Relaxed structures: VCo2Sn

In VCo2Sn, one Sn atom in 8 was replaced by Al or Pb. All runs used one cell of 32 atoms, in which the atoms and the lattice relaxed.

Al substituting for Sn in VCo2Sn (Fm-3m), 1 in 8, spin-polarized, relaxed in PBE (GPAW):
{"group": "Fm-3m", "cell": {"a": 11.982}, "sites": [["Al", "4a", 0, 0, 0], ["Co", "32f", 0.1201, 0.1201, 0.1201], ["Co", "32f", 0.1244, 0.1244, 0.3756], ["Sn", "4b", 0, 0, 0.5], ["Sn", "24d", 0, 0.25, 0.25], ["V", "8c", 0.25, 0.25, 0.25], ["V", "24e", 0, 0, 0.2465]]}

Pb substituting for Sn in VCo2Sn (Fm-3m), 1 in 8, spin-polarized, relaxed in PBE (GPAW):
{"group": "Fm-3m", "cell": {"a": 12.069}, "sites": [["Co", "32f", 0.1252, 0.1252, 0.3748], ["Co", "32f", 0.1274, 0.1274, 0.1274], ["Pb", "4a", 0, 0, 0], ["Sn", "4b", 0, 0, 0.5], ["Sn", "24d", 0, 0.25, 0.25], ["V", "8c", 0.25, 0.25, 0.25], ["V", "24e", 0, 0, 0.2515]]}
